Relaxed structures: TiRu2RhAl2

In TiRu2RhAl2, a fraction x of the Ti atoms was replaced by Ta. Every composition used one cell of 12 atoms with 2 of these sites, and the atoms and the lattice relaxed.

TaTiRu4Rh2Al4 (I4mm), relaxed in PBEsol (GPAW):
{"group": "I4mm", "cell": {"a": 4.313, "c": 17.922}, "sites": [["Al", "2a", 0, 0, 0.1719], ["Al", "2a", 0, 0, 0.328], ["Al", "2a", 0, 0, 0.6709], ["Al", "2a", 0, 0, 0.8268], ["Rh", "4b", 0, 0.5, 0.4147], ["Ru", "4b", 0, 0.5, 0.0837], ["Ru", "4b", 0, 0.5, 0.2498], ["Ta", "2a", 0, 0, 0.0024], ["Ti", "2a", 0, 0, 0.5036]]}
